Monoclinic Ru2Ge3 from first principles

Ru2Ge3 was built from Co2Ge3 (C2/c) by replacing Co by Ru.

Method
r2SCAN: meta-GGA DFT (VASP), gave the structure
HSE06: hybrid DFT (VASP), at the r2SCAN geometry
PBEsol: plane-wave DFT (GPAW), relaxed for itself

Computing times, on virtual CPUs of a shared Intel Xeon server
Method | k-points | One run
r2SCAN (VASP) | 7×7×5 | not given
r2SCAN (GPAW) | 7×7×5 | 6.6 min on 8 CPUs
PBEsol (GPAW) | 7×7×5 | 3.9 min on 8 CPUs
mBEEF (VASP) | 7×7×5 | not given
LAK (VASP) | 7×7×5 | not given
HSE06 (VASP) | 4×4×3 | not given
One run is the wall time to compute the 10-atom cell from scratch, at fixed geometry with those k-points, plus any analysis of its bands, orbitals and charges, which differs between methods.

The cell's proportions changed by 26% as it relaxed. To within 0.02 Å, the relaxed crystal has the higher symmetry R-3c. In a test of crystals so near a higher symmetry, about one in twenty had stopped over 1 meV per atom short of its minimum.

Structure
The crystal is monoclinic (C2/c). Its primitive cell in JSON:
{"lattice_angstrom": [[4.8503, -2.8004, 0.0423], [4.8503, 2.8004, 0.0423], [-3.289, 0.0, 6.226]], "species": ["Ru", "Ru", "Ru", "Ru", "Ge", "Ge", "Ge", "Ge", "Ge", "Ge"], "fractional": [[0.8321, 0.3321, 0.4964], [0.1679, 0.6679, 0.5036], [0.6679, 0.1679, 0.0036], [0.3321, 0.8321, 0.9964], [0.395, 0.605, 0.25], [0.605, 0.395, 0.75], [0.1051, 0.2498, 0.2502], [0.8949, 0.7502, 0.7498], [0.7502, 0.8949, 0.2498], [0.2498, 0.1051, 0.7502]]}

Properties
Band gap (eV): r2SCAN gives 0.26, HSE06 gives 0.87, PBEsol gives 0.09
Formation energy (eV/atom): r2SCAN gives −0.206, PBEsol gives −0.238
Volume per atom (Å³): r2SCAN gives 16.99, PBEsol gives 16.68

Stability
At 0 K, the machine-learned potential PET-OMat-S finds no imaginary vibration in a supercell of 80 atoms.